Relaxed structures: CaPdO3

In CaPdO3, a fraction x of the Pd atoms was replaced by Pt. Every composition used one cell of 10 atoms with 2 of these sites, and the atoms and the lattice relaxed.

CaPdO3 (P6322), relaxed in PBEsol (our DFT code):
{"group": "P6_322", "cell": {"a": 5.386, "c": 5.312}, "sites": [["Ca", "2d", "1/3", "2/3", 0.75], ["O", "6g", 0, 0.2789, 0], ["Pd", "2b", 0, 0, 0.25]]}

CaPdO3 (P6322), relaxed in LAK (VASP):
{"group": "P6_322", "cell": {"a": 5.463, "c": 5.354}, "sites": [["Ca", "2d", "1/3", "2/3", 0.75], ["O", "6g", 0, 0.2809, 0], ["Pd", "2b", 0, 0, 0.25]]}

Ca2PdPtO6 (P312), relaxed in PBEsol (our DFT code):
{"group": "P312", "cell": {"a": 5.361, "c": 5.41}, "sites": [["Ca", "1d", "1/3", "2/3", 0.5], ["Ca", "1e", "2/3", "1/3", 0], ["O", "6l", 0.2791, 0.0006, 0.7507], ["Pd", "1a", 0, 0, 0], ["Pt", "1b", 0, 0, 0.5]]}

Ca2PdPtO6 (P312), relaxed in r2SCAN (our DFT code):
{"group": "P312", "cell": {"a": 5.398, "c": 5.406}, "sites": [["Ca", "1d", "1/3", "2/3", 0.5], ["Ca", "1e", "2/3", "1/3", 0], ["O", "6l", 0.2788, 0.0006, 0.7509], ["Pd", "1a", 0, 0, 0], ["Pt", "1b", 0, 0, 0.5]]}

Ca2PdPtO6 (P312), relaxed in LAK (VASP):
{"group": "P312", "cell": {"a": 5.439, "c": 5.441}, "sites": [["Ca", "1d", "1/3", "2/3", 0.5], ["Ca", "1e", "2/3", "1/3", 0], ["O", "6l", 0.281, 0.0007, 0.7506], ["Pd", "1a", 0, 0, 0], ["Pt", "1b", 0, 0, 0.5]]}

Ca2PdPtO6 (P312), relaxed in LDA (SIESTA):
{"group": "P312", "cell": {"a": 5.298, "c": 5.381}, "sites": [["Ca", "1d", "1/3", "2/3", 0.5], ["Ca", "1e", "2/3", "1/3", 0], ["O", "6l", 0.281, 0.0006, 0.7504], ["Pd", "1a", 0, 0, 0], ["Pt", "1b", 0, 0, 0.5]]}

CaPtO3 (P6322), relaxed in PBEsol (our DFT code):
{"group": "P6_322", "cell": {"a": 5.332, "c": 5.514}, "sites": [["Ca", "2d", "1/3", "2/3", 0.75], ["O", "6g", 0, 0.2782, 0], ["Pt", "2b", 0, 0, 0.25]]}

CaPtO3 (P6322), relaxed in r2SCAN (our DFT code):
{"group": "P6_322", "cell": {"a": 5.369, "c": 5.508}, "sites": [["Ca", "2d", "1/3", "2/3", 0.75], ["O", "6g", 0, 0.278, 0], ["Pt", "2b", 0, 0, 0.25]]}

CaPtO3 (P6322), relaxed in LAK (VASP):
{"group": "P6_322", "cell": {"a": 5.411, "c": 5.537}, "sites": [["Ca", "2d", "1/3", "2/3", 0.75], ["O", "6g", 0, 0.28, 0], ["Pt", "2b", 0, 0, 0.25]]}

CaPtO3 (P6322), relaxed in LDA (SIESTA):
{"group": "P6_322", "cell": {"a": 5.273, "c": 5.482}, "sites": [["Ca", "2d", "1/3", "2/3", 0.75], ["O", "6g", 0, 0.28, 0], ["Pt", "2b", 0, 0, 0.25]]}
